Relaxed structures: MgZn5S4Se2

Biaxial strain was applied to MgZn5S4Se2 in the (0001) plane. Positive strain is tensile. Indices refer to the conventional cell of the ordered crystal (P3m1). The atoms and the rest of the lattice relaxed, so that the only stress is the imposed one.

MgZn5S4Se2 (P3m1), relaxed in optPBE-vdW (VASP):
{"group": "P3m1", "cell": {"a": 3.955, "c": 19.505}, "sites": [["Mg", "1a", 0, 0, 0.3364], ["S", "1a", 0, 0, 0.4627], ["S", "1a", 0, 0, 0.7974], ["S", "1b", "1/3", "2/3", 0.1176], ["S", "1c", "2/3", "1/3", 0.9572], ["Se", "1b", "1/3", "2/3", 0.6297], ["Se", "1c", "2/3", "1/3", 0.2833], ["Zn", "1a", 0, 0, 0.6764], ["Zn", "1b", "1/3", "2/3", 0.502], ["Zn", "1b", "1/3", "2/3", 0.9959], ["Zn", "1c", "2/3", "1/3", 0.1558], ["Zn", "1c", "2/3", "1/3", 0.8357]]}

MgZn5S4Se2 (P3m1), relaxed in PBEsol+D3(BJ) (SIESTA):
{"group": "P3m1", "cell": {"a": 3.836, "c": 18.944}, "sites": [["Mg", "1a", 0, 0, 0.3373], ["S", "1a", 0, 0, 0.4658], ["S", "1a", 0, 0, 0.7991], ["S", "1b", "1/3", "2/3", 0.1157], ["S", "1c", "2/3", "1/3", 0.9571], ["Se", "1b", "1/3", "2/3", 0.6311], ["Se", "1c", "2/3", "1/3", 0.2802], ["Zn", "1a", 0, 0, 0.6786], ["Zn", "1b", "1/3", "2/3", 0.5031], ["Zn", "1b", "1/3", "2/3", 0.9941], ["Zn", "1c", "2/3", "1/3", 0.1524], ["Zn", "1c", "2/3", "1/3", 0.8358]]}

MgZn5S4Se2 (P3m1), -2% biaxial strain in the (0001) plane, relaxed in r2SCAN (our DFT code):
{"group": "P3m1", "cell": {"a": 3.82, "c": 19.484}, "sites": [["Mg", "1a", 0, 0, 0.3375], ["S", "1a", 0, 0, 0.4632], ["S", "1a", 0, 0, 0.7966], ["S", "1b", "1/3", "2/3", 0.1161], ["S", "1c", "2/3", "1/3", 0.9561], ["Se", "1b", "1/3", "2/3", 0.6293], ["Se", "1c", "2/3", "1/3", 0.2809], ["Zn", "1a", 0, 0, 0.6777], ["Zn", "1b", "1/3", "2/3", 0.504], ["Zn", "1b", "1/3", "2/3", 0.9963], ["Zn", "1c", "2/3", "1/3", 0.1558], ["Zn", "1c", "2/3", "1/3", 0.8366]]}

MgZn5S4Se2 (P3m1), -2% biaxial strain in the (0001) plane, relaxed in PBEsol (our DFT code):
{"group": "P3m1", "cell": {"a": 3.795, "c": 19.417}, "sites": [["Mg", "1a", 0, 0, 0.3379], ["S", "1a", 0, 0, 0.464], ["S", "1a", 0, 0, 0.7968], ["S", "1b", "1/3", "2/3", 0.1155], ["S", "1c", "2/3", "1/3", 0.9559], ["Se", "1b", "1/3", "2/3", 0.6296], ["Se", "1c", "2/3", "1/3", 0.2797], ["Zn", "1a", 0, 0, 0.6783], ["Zn", "1b", "1/3", "2/3", 0.5045], ["Zn", "1b", "1/3", "2/3", 0.996], ["Zn", "1c", "2/3", "1/3", 0.155], ["Zn", "1c", "2/3", "1/3", 0.8367]]}

MgZn5S4Se2 (P3m1), -2% biaxial strain in the (0001) plane, relaxed in optPBE-vdW (VASP):
{"group": "P3m1", "cell": {"a": 3.876, "c": 19.744}, "sites": [["Mg", "1a", 0, 0, 0.3373], ["S", "1a", 0, 0, 0.462], ["S", "1a", 0, 0, 0.7966], ["S", "1b", "1/3", "2/3", 0.1166], ["S", "1c", "2/3", "1/3", 0.9563], ["Se", "1b", "1/3", "2/3", 0.6287], ["Se", "1c", "2/3", "1/3", 0.2821], ["Zn", "1a", 0, 0, 0.6774], ["Zn", "1b", "1/3", "2/3", 0.503], ["Zn", "1b", "1/3", "2/3", 0.9967], ["Zn", "1c", "2/3", "1/3", 0.1566], ["Zn", "1c", "2/3", "1/3", 0.8366]]}

MgZn5S4Se2 (P3m1), -2% biaxial strain in the (0001) plane, relaxed in PBEsol+D3(BJ) (SIESTA):
{"group": "P3m1", "cell": {"a": 3.759, "c": 19.262}, "sites": [["Mg", "1a", 0, 0, 0.3382], ["S", "1a", 0, 0, 0.4643], ["S", "1a", 0, 0, 0.7977], ["S", "1b", "1/3", "2/3", 0.1147], ["S", "1c", "2/3", "1/3", 0.9559], ["Se", "1b", "1/3", "2/3", 0.6296], ["Se", "1c", "2/3", "1/3", 0.279], ["Zn", "1a", 0, 0, 0.6798], ["Zn", "1b", "1/3", "2/3", 0.5042], ["Zn", "1b", "1/3", "2/3", 0.9956], ["Zn", "1c", "2/3", "1/3", 0.1541], ["Zn", "1c", "2/3", "1/3", 0.837]]}

MgZn5S4Se2 (P3m1), -1% biaxial strain in the (0001) plane, relaxed in r2SCAN (our DFT code):
{"group": "P3m1", "cell": {"a": 3.859, "c": 19.363}, "sites": [["Mg", "1a", 0, 0, 0.337], ["S", "1a", 0, 0, 0.4636], ["S", "1a", 0, 0, 0.7971], ["S", "1b", "1/3", "2/3", 0.1166], ["S", "1c", "2/3", "1/3", 0.9565], ["Se", "1b", "1/3", "2/3", 0.6298], ["Se", "1c", "2/3", "1/3", 0.2815], ["Zn", "1a", 0, 0, 0.6772], ["Zn", "1b", "1/3", "2/3", 0.5035], ["Zn", "1b", "1/3", "2/3", 0.9959], ["Zn", "1c", "2/3", "1/3", 0.1554], ["Zn", "1c", "2/3", "1/3", 0.8361]]}

MgZn5S4Se2 (P3m1), -1% biaxial strain in the (0001) plane, relaxed in PBEsol (our DFT code):
{"group": "P3m1", "cell": {"a": 3.834, "c": 19.291}, "sites": [["Mg", "1a", 0, 0, 0.3375], ["S", "1a", 0, 0, 0.4645], ["S", "1a", 0, 0, 0.7973], ["S", "1b", "1/3", "2/3", 0.116], ["S", "1c", "2/3", "1/3", 0.9563], ["Se", "1b", "1/3", "2/3", 0.6302], ["Se", "1c", "2/3", "1/3", 0.2803], ["Zn", "1a", 0, 0, 0.6777], ["Zn", "1b", "1/3", "2/3", 0.504], ["Zn", "1b", "1/3", "2/3", 0.9956], ["Zn", "1c", "2/3", "1/3", 0.1546], ["Zn", "1c", "2/3", "1/3", 0.8361]]}

MgZn5S4Se2 (P3m1), -1% biaxial strain in the (0001) plane, relaxed in optPBE-vdW (VASP):
{"group": "P3m1", "cell": {"a": 3.915, "c": 19.624}, "sites": [["Mg", "1a", 0, 0, 0.3369], ["S", "1a", 0, 0, 0.4624], ["S", "1a", 0, 0, 0.797], ["S", "1b", "1/3", "2/3", 0.1171], ["S", "1c", "2/3", "1/3", 0.9568], ["Se", "1b", "1/3", "2/3", 0.6292], ["Se", "1c", "2/3", "1/3", 0.2827], ["Zn", "1a", 0, 0, 0.6769], ["Zn", "1b", "1/3", "2/3", 0.5025], ["Zn", "1b", "1/3", "2/3", 0.9962], ["Zn", "1c", "2/3", "1/3", 0.1562], ["Zn", "1c", "2/3", "1/3", 0.8361]]}

MgZn5S4Se2 (P3m1), -1% biaxial strain in the (0001) plane, relaxed in PBEsol+D3(BJ) (SIESTA):
{"group": "P3m1", "cell": {"a": 3.797, "c": 19.1}, "sites": [["Mg", "1a", 0, 0, 0.3378], ["S", "1a", 0, 0, 0.465], ["S", "1a", 0, 0, 0.7984], ["S", "1b", "1/3", "2/3", 0.1152], ["S", "1c", "2/3", "1/3", 0.9565], ["Se", "1b", "1/3", "2/3", 0.6304], ["Se", "1c", "2/3", "1/3", 0.2796], ["Zn", "1a", 0, 0, 0.6792], ["Zn", "1b", "1/3", "2/3", 0.5036], ["Zn", "1b", "1/3", "2/3", 0.9948], ["Zn", "1c", "2/3", "1/3", 0.1531], ["Zn", "1c", "2/3", "1/3", 0.8364]]}

MgZn5S4Se2 (P3m1), +1% biaxial strain in the (0001) plane, relaxed in r2SCAN (our DFT code):
{"group": "P3m1", "cell": {"a": 3.937, "c": 19.128}, "sites": [["Mg", "1a", 0, 0, 0.336], ["S", "1a", 0, 0, 0.4643], ["S", "1a", 0, 0, 0.7978], ["S", "1b", "1/3", "2/3", 0.1175], ["S", "1c", "2/3", "1/3", 0.9573], ["Se", "1b", "1/3", "2/3", 0.6308], ["Se", "1c", "2/3", "1/3", 0.2827], ["Zn", "1a", 0, 0, 0.6761], ["Zn", "1b", "1/3", "2/3", 0.5025], ["Zn", "1b", "1/3", "2/3", 0.9951], ["Zn", "1c", "2/3", "1/3", 0.1546], ["Zn", "1c", "2/3", "1/3", 0.8351]]}

MgZn5S4Se2 (P3m1), +1% biaxial strain in the (0001) plane, relaxed in PBEsol (our DFT code):
{"group": "P3m1", "cell": {"a": 3.912, "c": 19.046}, "sites": [["Mg", "1a", 0, 0, 0.3365], ["S", "1a", 0, 0, 0.4653], ["S", "1a", 0, 0, 0.7981], ["S", "1b", "1/3", "2/3", 0.117], ["S", "1c", "2/3", "1/3", 0.9572], ["Se", "1b", "1/3", "2/3", 0.6311], ["Se", "1c", "2/3", "1/3", 0.2816], ["Zn", "1a", 0, 0, 0.6766], ["Zn", "1b", "1/3", "2/3", 0.5029], ["Zn", "1b", "1/3", "2/3", 0.9947], ["Zn", "1c", "2/3", "1/3", 0.1538], ["Zn", "1c", "2/3", "1/3", 0.8352]]}

MgZn5S4Se2 (P3m1), +1% biaxial strain in the (0001) plane, relaxed in optPBE-vdW (VASP):
{"group": "P3m1", "cell": {"a": 3.994, "c": 19.39}, "sites": [["Mg", "1a", 0, 0, 0.3359], ["S", "1a", 0, 0, 0.463], ["S", "1a", 0, 0, 0.7978], ["S", "1b", "1/3", "2/3", 0.118], ["S", "1c", "2/3", "1/3", 0.9576], ["Se", "1b", "1/3", "2/3", 0.6302], ["Se", "1c", "2/3", "1/3", 0.2839], ["Zn", "1a", 0, 0, 0.6758], ["Zn", "1b", "1/3", "2/3", 0.5016], ["Zn", "1b", "1/3", "2/3", 0.9955], ["Zn", "1c", "2/3", "1/3", 0.1555], ["Zn", "1c", "2/3", "1/3", 0.8353]]}

MgZn5S4Se2 (P3m1), +1% biaxial strain in the (0001) plane, relaxed in PBEsol+D3(BJ) (SIESTA):
{"group": "P3m1", "cell": {"a": 3.874, "c": 18.792}, "sites": [["Mg", "1a", 0, 0, 0.3368], ["S", "1a", 0, 0, 0.4665], ["S", "1a", 0, 0, 0.7996], ["S", "1b", "1/3", "2/3", 0.1162], ["S", "1c", "2/3", "1/3", 0.9576], ["Se", "1b", "1/3", "2/3", 0.6318], ["Se", "1c", "2/3", "1/3", 0.281], ["Zn", "1a", 0, 0, 0.6779], ["Zn", "1b", "1/3", "2/3", 0.5024], ["Zn", "1b", "1/3", "2/3", 0.9933], ["Zn", "1c", "2/3", "1/3", 0.1518], ["Zn", "1c", "2/3", "1/3", 0.8351]]}

MgZn5S4Se2 (P3m1), +2% biaxial strain in the (0001) plane, relaxed in r2SCAN (our DFT code):
{"group": "P3m1", "cell": {"a": 3.976, "c": 19.014}, "sites": [["Mg", "1a", 0, 0, 0.3355], ["S", "1a", 0, 0, 0.4646], ["S", "1a", 0, 0, 0.7982], ["S", "1b", "1/3", "2/3", 0.118], ["S", "1c", "2/3", "1/3", 0.9577], ["Se", "1b", "1/3", "2/3", 0.6312], ["Se", "1c", "2/3", "1/3", 0.2833], ["Zn", "1a", 0, 0, 0.6755], ["Zn", "1b", "1/3", "2/3", 0.5021], ["Zn", "1b", "1/3", "2/3", 0.9948], ["Zn", "1c", "2/3", "1/3", 0.1543], ["Zn", "1c", "2/3", "1/3", 0.8347]]}

MgZn5S4Se2 (P3m1), +2% biaxial strain in the (0001) plane, relaxed in PBEsol (our DFT code):
{"group": "P3m1", "cell": {"a": 3.95, "c": 18.928}, "sites": [["Mg", "1a", 0, 0, 0.336], ["S", "1a", 0, 0, 0.4656], ["S", "1a", 0, 0, 0.7984], ["S", "1b", "1/3", "2/3", 0.1175], ["S", "1c", "2/3", "1/3", 0.9576], ["Se", "1b", "1/3", "2/3", 0.6316], ["Se", "1c", "2/3", "1/3", 0.2822], ["Zn", "1a", 0, 0, 0.676], ["Zn", "1b", "1/3", "2/3", 0.5025], ["Zn", "1b", "1/3", "2/3", 0.9944], ["Zn", "1c", "2/3", "1/3", 0.1535], ["Zn", "1c", "2/3", "1/3", 0.8347]]}

MgZn5S4Se2 (P3m1), +2% biaxial strain in the (0001) plane, relaxed in optPBE-vdW (VASP):
{"group": "P3m1", "cell": {"a": 4.034, "c": 19.277}, "sites": [["Mg", "1a", 0, 0, 0.3354], ["S", "1a", 0, 0, 0.4633], ["S", "1a", 0, 0, 0.7981], ["S", "1b", "1/3", "2/3", 0.1185], ["S", "1c", "2/3", "1/3", 0.9579], ["Se", "1b", "1/3", "2/3", 0.6306], ["Se", "1c", "2/3", "1/3", 0.2845], ["Zn", "1a", 0, 0, 0.6753], ["Zn", "1b", "1/3", "2/3", 0.5012], ["Zn", "1b", "1/3", "2/3", 0.9952], ["Zn", "1c", "2/3", "1/3", 0.1553], ["Zn", "1c", "2/3", "1/3", 0.8348]]}

MgZn5S4Se2 (P3m1), +2% biaxial strain in the (0001) plane, relaxed in PBEsol+D3(BJ) (SIESTA):
{"group": "P3m1", "cell": {"a": 3.912, "c": 18.645}, "sites": [["Mg", "1a", 0, 0, 0.3364], ["S", "1a", 0, 0, 0.4671], ["S", "1a", 0, 0, 0.8001], ["S", "1b", "1/3", "2/3", 0.1167], ["S", "1c", "2/3", "1/3", 0.9581], ["Se", "1b", "1/3", "2/3", 0.6324], ["Se", "1c", "2/3", "1/3", 0.2817], ["Zn", "1a", 0, 0, 0.6772], ["Zn", "1b", "1/3", "2/3", 0.5018], ["Zn", "1b", "1/3", "2/3", 0.9928], ["Zn", "1c", "2/3", "1/3", 0.1513], ["Zn", "1c", "2/3", "1/3", 0.8345]]}

MgZn5S4Se2 (P3m1), +2% biaxial strain in the (0001) plane, other dimensions held, relaxed in r2SCAN (our DFT code):
{"group": "P3m1", "cell": {"a": 3.976, "c": 19.245}, "sites": [["Mg", "1a", 0, 0, 0.3357], ["S", "1a", 0, 0, 0.4643], ["S", "1a", 0, 0, 0.7978], ["S", "1b", "1/3", "2/3", 0.1175], ["S", "1c", "2/3", "1/3", 0.9574], ["Se", "1b", "1/3", "2/3", 0.631], ["Se", "1c", "2/3", "1/3", 0.2829], ["Zn", "1a", 0, 0, 0.6759], ["Zn", "1b", "1/3", "2/3", 0.5026], ["Zn", "1b", "1/3", "2/3", 0.9951], ["Zn", "1c", "2/3", "1/3", 0.1546], ["Zn", "1c", "2/3", "1/3", 0.8351]]}

MgZn5S4Se2 (P3m1), +2% biaxial strain in the (0001) plane, other dimensions held, relaxed in PBEsol (our DFT code):
{"group": "P3m1", "cell": {"a": 3.95, "c": 19.167}, "sites": [["Mg", "1a", 0, 0, 0.3362], ["S", "1a", 0, 0, 0.4653], ["S", "1a", 0, 0, 0.798], ["S", "1b", "1/3", "2/3", 0.117], ["S", "1c", "2/3", "1/3", 0.9572], ["Se", "1b", "1/3", "2/3", 0.6314], ["Se", "1c", "2/3", "1/3", 0.2818], ["Zn", "1a", 0, 0, 0.6764], ["Zn", "1b", "1/3", "2/3", 0.503], ["Zn", "1b", "1/3", "2/3", 0.9948], ["Zn", "1c", "2/3", "1/3", 0.1538], ["Zn", "1c", "2/3", "1/3", 0.8351]]}

MgZn5S4Se2 (P3m1), +2% biaxial strain in the (0001) plane, other dimensions held, relaxed in optPBE-vdW (VASP):
{"group": "P3m1", "cell": {"a": 4.034, "c": 19.505}, "sites": [["Mg", "1a", 0, 0, 0.3356], ["S", "1a", 0, 0, 0.4629], ["S", "1a", 0, 0, 0.7977], ["S", "1b", "1/3", "2/3", 0.1181], ["S", "1c", "2/3", "1/3", 0.9576], ["Se", "1b", "1/3", "2/3", 0.6303], ["Se", "1c", "2/3", "1/3", 0.2842], ["Zn", "1a", 0, 0, 0.6756], ["Zn", "1b", "1/3", "2/3", 0.5016], ["Zn", "1b", "1/3", "2/3", 0.9956], ["Zn", "1c", "2/3", "1/3", 0.1556], ["Zn", "1c", "2/3", "1/3", 0.8353]]}

MgZn5S4Se2 (P3m1), +2% biaxial strain in the (0001) plane, other dimensions held, relaxed in PBEsol+D3(BJ) (SIESTA):
{"group": "P3m1", "cell": {"a": 3.912, "c": 18.943}, "sites": [["Mg", "1a", 0, 0, 0.3367], ["S", "1a", 0, 0, 0.4666], ["S", "1a", 0, 0, 0.7995], ["S", "1b", "1/3", "2/3", 0.116], ["S", "1c", "2/3", "1/3", 0.9573], ["Se", "1b", "1/3", "2/3", 0.6321], ["Se", "1c", "2/3", "1/3", 0.281], ["Zn", "1a", 0, 0, 0.6779], ["Zn", "1b", "1/3", "2/3", 0.5028], ["Zn", "1b", "1/3", "2/3", 0.9933], ["Zn", "1c", "2/3", "1/3", 0.1519], ["Zn", "1c", "2/3", "1/3", 0.8349]]}
